Crystal record: CaSc2HfO6 (R32)

CaSc2HfO6 was built from SrAl2HfO6 (R32; itself made from LaAlO3 by substitution) by replacing Sr by Ca, then replacing Al by Sc.

PBE: plane-wave DFT (VASP), gave the structure
SevenNet-l3i5: machine-learned potential, relaxed for itself

Computing times, on virtual CPUs of a shared server
Method | k-points | One run
PBE (VASP) | 7×7×7 | 3.5 min on 1 CPU
SevenNet-l3i5 | n/a | under 1 s on 1 CPU
One run is the wall time to compute the 10-atom cell from scratch, at fixed geometry with those k-points, plus any analysis of its bands, orbitals and charges, which differs between methods.

A machine-learned potential finds that this structure, once disturbed, distorts and gains at least 145 meV per atom.

data_CaSc2HfO6
_symmetry_space_group_name_H-M 'R32'
_symmetry_Int_Tables_number 155
_cell_length_a 5.614
_cell_length_b 5.614
_cell_length_c 13.816
_cell_angle_alpha 90
_cell_angle_beta 90
_cell_angle_gamma 120
loop_
_atom_site_label
_atom_site_fract_x
_atom_site_fract_y
_atom_site_fract_z
O1 0 0.353 0
O2 0 0.5995 0.5
Sc1 0 0 0.2468
Ca1 0 0 0.5
Hf1 0 0 0

Ca has 3 O at 2.25 Å; Hf has 3 O at 1.98 Å; Sc has 6 O at 2.04 to 2.18 Å.

Band gap (eV): PBE gives 2.90
Formation energy (eV/atom): PBE gives −3.255, SevenNet-l3i5 gives −3.253
Volume per atom (Å³): PBE gives 12.57, SevenNet-l3i5 gives 12.49
Harmonic-mean electron mass (m_e): PBE gives 0.539
Harmonic-mean hole mass (m_e): PBE gives 0.78

In PBE the gap is direct; the valence edge is mainly O p; the conduction edge is mainly Hf d and Hf s.

At 0 K, SevenNet-l3i5 finds it unstable, with imaginary vibration at the zone centre (down to 214i cm⁻¹).